Relaxed structures: Y2Co5P2

Biaxial strain was applied to Y2Co5P2 in the (001) plane. Positive strain is tensile. Indices refer to the conventional cell of the ordered crystal (P4/mmm). The atoms and the rest of the lattice relaxed, so that the only stress is the imposed one.

Y2Co5P2 (P4/mmm), spin-polarized, relaxed in PBEsol:
{"group": "P4/mmm", "cell": {"a": 3.836, "c": 8.276}, "sites": [["Co", "1c", 0.5, 0.5, 0], ["Co", "4i", 0, 0.5, 0.2319], ["P", "2h", 0.5, 0.5, 0.345], ["Y", "1a", 0, 0, 0], ["Y", "1b", 0, 0, 0.5]]}

Y2Co5P2 (P4/mmm), -3% biaxial strain in the (001) plane, relaxed in PBEsol:
{"group": "P4/mmm", "cell": {"a": 3.72, "c": 8.525}, "sites": [["Co", "1c", 0.5, 0.5, 0], ["Co", "4i", 0, 0.5, 0.2323], ["P", "2h", 0.5, 0.5, 0.3507], ["Y", "1a", 0, 0, 0], ["Y", "1b", 0, 0, 0.5]]}

Y2Co5P2 (P4/mmm), -1.5% biaxial strain in the (001) plane, spin-polarized, relaxed in PBEsol:
{"group": "P4/mmm", "cell": {"a": 3.778, "c": 8.396}, "sites": [["Co", "1c", 0.5, 0.5, 0], ["Co", "4i", 0, 0.5, 0.2321], ["P", "2h", 0.5, 0.5, 0.3482], ["Y", "1a", 0, 0, 0], ["Y", "1b", 0, 0, 0.5]]}

Y2Co5P2 (P4/mmm), +1.5% biaxial strain in the (001) plane, spin-polarized, relaxed in PBEsol:
{"group": "P4/mmm", "cell": {"a": 3.893, "c": 8.165}, "sites": [["Co", "1c", 0.5, 0.5, 0], ["Co", "4i", 0, 0.5, 0.2314], ["P", "2h", 0.5, 0.5, 0.3414], ["Y", "1a", 0, 0, 0], ["Y", "1b", 0, 0, 0.5]]}

Y2Co5P2 (P4/mmm), +3% biaxial strain in the (001) plane, spin-polarized, relaxed in PBEsol:
{"group": "P4/mmm", "cell": {"a": 3.951, "c": 8.056}, "sites": [["Co", "1c", 0.5, 0.5, 0], ["Co", "4i", 0, 0.5, 0.2308], ["P", "2h", 0.5, 0.5, 0.337], ["Y", "1a", 0, 0, 0], ["Y", "1b", 0, 0, 0.5]]}

Y2Co5P2 (P4/mmm), +3% biaxial strain in the (001) plane, other dimensions held, spin-polarized, relaxed in PBEsol:
{"group": "P4/mmm", "cell": {"a": 3.951, "c": 8.277}, "sites": [["Co", "1c", 0.5, 0.5, 0], ["Co", "4i", 0, 0.5, 0.231], ["P", "2h", 0.5, 0.5, 0.3348], ["Y", "1a", 0, 0, 0], ["Y", "1b", 0, 0, 0.5]]}
